Relaxed structures: Ir3Pt

In Ir3Pt, one Pt atom in 8 was replaced by Ni or Cu. All runs used one cell of 32 atoms, in which the atoms and the lattice relaxed.

Ir3Pt (I4/mmm), relaxed in HSE06:
{"group": "I4/mmm", "cell": {"a": 3.84, "c": 7.726}, "sites": [["Ir", "2a", 0, 0, 0], ["Ir", "4d", 0, 0.5, 0.25], ["Pt", "2b", 0, 0, 0.5]]}

Ir3Pt (I4/mmm), relaxed in HISS:
{"group": "I4/mmm", "cell": {"a": 3.825, "c": 7.701}, "sites": [["Ir", "2a", 0, 0, 0], ["Ir", "4d", 0, 0.5, 0.25], ["Pt", "2b", 0, 0, 0.5]]}

Ni substituting for Pt in Ir3Pt (I4/mmm), 1 in 8, relaxed in r2SCAN:
{"group": "P4/mmm", "cell": {"a": 7.7, "c": 7.734}, "sites": [["Ir", "1a", 0, 0, 0], ["Ir", "1c", 0.5, 0.5, 0], ["Ir", "2f", 0, 0.5, 0], ["Ir", "4k", 0.2482, 0.2482, 0.5], ["Ir", "8s", 0, 0.2469, 0.2531], ["Ir", "8t", 0.2499, 0.5, 0.2499], ["Ni", "1b", 0, 0, 0.5], ["Pt", "1d", 0.5, 0.5, 0.5], ["Pt", "2e", 0, 0.5, 0.5], ["Pt", "4j", 0.2494, 0.2494, 0]]}

Ni substituting for Pt in Ir3Pt (I4/mmm), 1 in 8, relaxed in PBEsol:
{"group": "P4/mmm", "cell": {"a": 7.669, "c": 7.703}, "sites": [["Ir", "1a", 0, 0, 0], ["Ir", "1c", 0.5, 0.5, 0], ["Ir", "2f", 0, 0.5, 0], ["Ir", "4k", 0.2483, 0.2483, 0.5], ["Ir", "8s", 0, 0.247, 0.253], ["Ir", "8t", 0.2498, 0.5, 0.2499], ["Ni", "1b", 0, 0, 0.5], ["Pt", "1d", 0.5, 0.5, 0.5], ["Pt", "2e", 0, 0.5, 0.5], ["Pt", "4j", 0.2494, 0.2494, 0]]}

Ni substituting for Pt in Ir3Pt (I4/mmm), 1 in 8, relaxed in HSE06:
{"group": "P4/mmm", "cell": {"a": 7.659, "c": 7.701}, "sites": [["Ir", "1a", 0, 0, 0], ["Ir", "1c", 0.5, 0.5, 0], ["Ir", "2f", 0, 0.5, 0], ["Ir", "4k", 0.2491, 0.2491, 0.5], ["Ir", "8s", 0, 0.2469, 0.253], ["Ir", "8t", 0.2498, 0.5, 0.2499], ["Ni", "1b", 0, 0, 0.5], ["Pt", "1d", 0.5, 0.5, 0.5], ["Pt", "2e", 0, 0.5, 0.5], ["Pt", "4j", 0.2494, 0.2494, 0]]}

Ni substituting for Pt in Ir3Pt (I4/mmm), 1 in 8, relaxed in HISS:
{"group": "P4/mmm", "cell": {"a": 7.629, "c": 7.673}, "sites": [["Ir", "1a", 0, 0, 0], ["Ir", "1c", 0.5, 0.5, 0], ["Ir", "2f", 0, 0.5, 0], ["Ir", "4k", 0.2497, 0.2497, 0.5], ["Ir", "8s", 0, 0.2468, 0.2532], ["Ir", "8t", 0.2495, 0.5, 0.2499], ["Ni", "1b", 0, 0, 0.5], ["Pt", "1d", 0.5, 0.5, 0.5], ["Pt", "2e", 0, 0.5, 0.5], ["Pt", "4j", 0.2496, 0.2496, 0]]}

Cu substituting for Pt in Ir3Pt (I4/mmm), 1 in 8, relaxed in r2SCAN:
{"group": "P4/mmm", "cell": {"a": 7.708, "c": 7.735}, "sites": [["Cu", "1b", 0, 0, 0.5], ["Ir", "1a", 0, 0, 0], ["Ir", "1c", 0.5, 0.5, 0], ["Ir", "2f", 0, 0.5, 0], ["Ir", "4k", 0.2501, 0.2501, 0.5], ["Ir", "8s", 0, 0.2479, 0.2522], ["Ir", "8t", 0.25, 0.5, 0.2495], ["Pt", "1d", 0.5, 0.5, 0.5], ["Pt", "2e", 0, 0.5, 0.5], ["Pt", "4j", 0.2492, 0.2492, 0]]}

Cu substituting for Pt in Ir3Pt (I4/mmm), 1 in 8, relaxed in PBEsol:
{"group": "P4/mmm", "cell": {"a": 7.678, "c": 7.704}, "sites": [["Cu", "1b", 0, 0, 0.5], ["Ir", "1a", 0, 0, 0], ["Ir", "1c", 0.5, 0.5, 0], ["Ir", "2f", 0, 0.5, 0], ["Ir", "4k", 0.2502, 0.2502, 0.5], ["Ir", "8s", 0, 0.248, 0.2521], ["Ir", "8t", 0.2499, 0.5, 0.2495], ["Pt", "1d", 0.5, 0.5, 0.5], ["Pt", "2e", 0, 0.5, 0.5], ["Pt", "4j", 0.2493, 0.2493, 0]]}

Cu substituting for Pt in Ir3Pt (I4/mmm), 1 in 8, relaxed in HSE06:
{"group": "P4/mmm", "cell": {"a": 7.668, "c": 7.704}, "sites": [["Cu", "1b", 0, 0, 0.5], ["Ir", "1a", 0, 0, 0], ["Ir", "1c", 0.5, 0.5, 0], ["Ir", "2f", 0, 0.5, 0], ["Ir", "4k", 0.251, 0.251, 0.5], ["Ir", "8s", 0, 0.2481, 0.2518], ["Ir", "8t", 0.2501, 0.5, 0.2494], ["Pt", "1d", 0.5, 0.5, 0.5], ["Pt", "2e", 0, 0.5, 0.5], ["Pt", "4j", 0.2491, 0.2491, 0]]}

Cu substituting for Pt in Ir3Pt (I4/mmm), 1 in 8, relaxed in HISS:
{"group": "P4/mmm", "cell": {"a": 7.638, "c": 7.68}, "sites": [["Cu", "1b", 0, 0, 0.5], ["Ir", "1a", 0, 0, 0], ["Ir", "1c", 0.5, 0.5, 0], ["Ir", "2f", 0, 0.5, 0], ["Ir", "4k", 0.2514, 0.2514, 0.5], ["Ir", "8s", 0, 0.248, 0.2516], ["Ir", "8t", 0.2499, 0.5, 0.2495], ["Pt", "1d", 0.5, 0.5, 0.5], ["Pt", "2e", 0, 0.5, 0.5], ["Pt", "4j", 0.2495, 0.2495, 0]]}
